Relaxed structures: RbVBr3

In RbVBr3, a fraction x of the Br atoms was replaced by Cl. Every composition used one cell of 10 atoms with 6 of these sites, and the atoms and the lattice relaxed.

RbVBr3 (P63/mmc), spin-polarized, not the ground state, relaxed in HSE03:
{"group": "P6_3/mmc", "cell": {"a": 7.533, "c": 6.529}, "sites": [["Br", "6h", 0.1599, 0.3199, 0.25], ["Rb", "2d", "1/3", "2/3", 0.75], ["V", "2a", 0, 0, 0]]}

Rb2V2Br5Cl (Amm2), spin-polarized, not the ground state, relaxed in PBEsol:
{"group": "Amm2", "cell": {"a": 6.322, "b": 7.278, "c": 12.53}, "sites": [["Br", "2b", 0.5, 0, 0.8389], ["Br", "4d", 0, 0.2453, 0.917], ["Br", "4e", 0.5, 0.2425, 0.0849], ["Cl", "2a", 0, 0, 0.1508], ["Rb", "2a", 0, 0, 0.6662], ["Rb", "2b", 0.5, 0, 0.3359], ["V", "4c", 0.2479, 0, 0.0022]]}

Rb2V2Br5Cl (Amm2), spin-polarized, not the ground state, relaxed in HSE03:
{"group": "Amm2", "cell": {"a": 6.478, "b": 7.508, "c": 12.914}, "sites": [["Br", "2b", 0.5, 0, 0.841], ["Br", "4d", 0, 0.242, 0.918], ["Br", "4e", 0.5, 0.2395, 0.0841], ["Cl", "2a", 0, 0, 0.1489], ["Rb", "2a", 0, 0, 0.6665], ["Rb", "2b", 0.5, 0, 0.3357], ["V", "4c", 0.2478, 0, 0.0019]]}

Rb2V2Br3Cl3 (Pm), spin-polarized, not the ground state, relaxed in PBEsol (doubtful: two programs disagree under PBEsol):
{"group": "Pm", "cell": {"a": 7.113, "b": 6.231, "c": 7.131, "beta": 119.5}, "sites": [["Br", "1a", 0.8379, 0, 0.6625], ["Br", "1b", 0.1649, 0.5, 0.3358], ["Br", "1b", 0.6698, 0.5, 0.8422], ["Cl", "1a", 0.3097, 0, 0.1475], ["Cl", "1a", 0.8468, 0, 0.1506], ["Cl", "1b", 0.1588, 0.5, 0.8537], ["Rb", "1a", 0.3372, 0, 0.6682], ["Rb", "1b", 0.6656, 0.5, 0.3359], ["V", "2c", 0.0046, 0.2482, 0.0019]]}

Rb2V2Br3Cl3 (Pm), spin-polarized, not the ground state, relaxed in HSE03:
{"group": "Pm", "cell": {"a": 7.326, "b": 6.378, "c": 7.353, "beta": 119.42}, "sites": [["Br", "1a", 0.8417, 0, 0.667], ["Br", "1b", 0.1617, 0.5, 0.3318], ["Br", "1b", 0.6737, 0.5, 0.8434], ["Cl", "1a", 0.3064, 0, 0.146], ["Cl", "1a", 0.8468, 0, 0.1469], ["Cl", "1b", 0.1588, 0.5, 0.8571], ["Rb", "1a", 0.3383, 0, 0.67], ["Rb", "1b", 0.6646, 0.5, 0.3344], ["V", "2c", 0.0041, 0.2481, 0.0016]]}

Rb2V2BrCl5 (Amm2), spin-polarized, not the ground state, relaxed in PBEsol (doubtful: the cells may be in different spin or electronic states, so their differences needn't come from the stated change):
{"group": "Amm2", "cell": {"a": 5.715, "b": 7.047, "c": 12.342}, "sites": [["Br", "2a", 0, 0, 0.8305], ["Cl", "2b", 0.5, 0, 0.1612], ["Cl", "4d", 0, 0.2391, 0.0794], ["Cl", "4e", 0.5, 0.2413, 0.9245], ["Rb", "2a", 0, 0, 0.3338], ["Rb", "2b", 0.5, 0, 0.6617], ["V", "4c", 0.2519, 0, 0.0025]]}

Rb2V2BrCl5 (Amm2), spin-polarized, not the ground state, relaxed in HSE03 (doubtful):
{"group": "Amm2", "cell": {"a": 6.284, "b": 7.197, "c": 12.539}, "sites": [["Br", "2a", 0, 0, 0.8322], ["Cl", "2b", 0.5, 0, 0.1581], ["Cl", "4d", 0, 0.2336, 0.0768], ["Cl", "4e", 0.5, 0.2356, 0.9258], ["Rb", "2a", 0, 0, 0.334], ["Rb", "2b", 0.5, 0, 0.666], ["V", "4c", 0.2518, 0, 0.0022]]}

RbVCl3 (P63/mmc), spin-polarized, not the ground state, relaxed in r2SCAN (doubtful: the run may have ended in a false, metastable or unconverged electronic or spin state):
{"group": "P6_3/mmc", "cell": {"a": 7.123, "c": 5.716}, "sites": [["Cl", "6h", 0.1617, 0.3235, 0.25], ["Rb", "2d", "1/3", "2/3", 0.75], ["V", "2a", 0, 0, 0]]}

RbVCl3 (P63/mmc), spin-polarized, not the ground state, relaxed in PBEsol (doubtful: the cells may be in different spin or electronic states, so their differences needn't come from the stated change):
{"group": "P6_3/mmc", "cell": {"a": 7.001, "c": 5.676}, "sites": [["Cl", "6h", 0.161, 0.322, 0.25], ["Rb", "2d", "1/3", "2/3", 0.75], ["V", "2a", 0, 0, 0]]}

RbVCl3 (P63/mmc), spin-polarized, not the ground state, relaxed in HSE03 (doubtful):
{"group": "P6_3/mmc", "cell": {"a": 7.136, "c": 6.236}, "sites": [["Cl", "6h", 0.1576, 0.3152, 0.25], ["Rb", "2d", "1/3", "2/3", 0.75], ["V", "2a", 0, 0, 0]]}
